Relaxed structures: Au5Sn

In Au5Sn, every Au atom was replaced by Ni, Cu or Pd. Each began in the structure of Au5Sn, and the atoms and the lattice relaxed within its symmetry.

Ni5Sn (C2/m), relaxed in r2SCAN (VASP):
{"group": "C2/m", "cell": {"a": 4.421, "b": 7.752, "c": 4.387, "beta": 108.52}, "sites": [["Ni", "2a", 0, 0, 0], ["Ni", "4g", 0, 0.3235, 0], ["Ni", "4h", 0, 0.166, 0.5], ["Sn", "2d", 0, 0.5, 0.5]]}

Ni5Sn (C2/m), relaxed in PBEsol (VASP):
{"group": "C2/m", "cell": {"a": 4.407, "b": 7.721, "c": 4.372, "beta": 108.57}, "sites": [["Ni", "2a", 0, 0, 0], ["Ni", "4g", 0, 0.3236, 0], ["Ni", "4h", 0, 0.166, 0.5], ["Sn", "2d", 0, 0.5, 0.5]]}

Cu5Sn (C2/m), relaxed in r2SCAN (VASP):
{"group": "C2/m", "cell": {"a": 4.589, "b": 8.006, "c": 4.555, "beta": 108.94}, "sites": [["Cu", "2a", 0, 0, 0], ["Cu", "4g", 0, 0.3229, 0], ["Cu", "4h", 0, 0.1663, 0.5], ["Sn", "2d", 0, 0.5, 0.5]]}

Cu5Sn (C2/m), relaxed in PBEsol (VASP):
{"group": "C2/m", "cell": {"a": 4.568, "b": 7.969, "c": 4.532, "beta": 108.94}, "sites": [["Cu", "2a", 0, 0, 0], ["Cu", "4g", 0, 0.3229, 0], ["Cu", "4h", 0, 0.1662, 0.5], ["Sn", "2d", 0, 0.5, 0.5]]}

Pd5Sn (C2/m), relaxed in PBEsol (VASP):
{"group": "C2/m", "cell": {"a": 4.809, "b": 8.414, "c": 4.775, "beta": 108.63}, "sites": [["Pd", "2a", 0, 0, 0], ["Pd", "4g", 0, 0.3327, 0], ["Pd", "4h", 0, 0.166, 0.5], ["Sn", "2d", 0, 0.5, 0.5]]}

Pd5Sn (C2/m), held on the lattice of Au5Sn, relaxed in r2SCAN (VASP):
{"group": "C2/m", "cell": {"a": 5.141, "b": 8.808, "c": 5.14, "beta": 107.95}, "sites": [["Pd", "2a", 0, 0, 0], ["Pd", "4g", 0, 0.3346, 0], ["Pd", "4h", 0, 0.1665, 0.5], ["Sn", "2d", 0, 0.5, 0.5]]}

Pd5Sn (C2/m), held on the lattice of Au5Sn, relaxed in PBEsol (VASP):
{"group": "C2/m", "cell": {"a": 5.088, "b": 8.741, "c": 5.092, "beta": 108.73}, "sites": [["Pd", "2a", 0, 0, 0], ["Pd", "4g", 0, 0.3332, 0], ["Pd", "4h", 0, 0.1664, 0.5], ["Sn", "2d", 0, 0.5, 0.5]]}
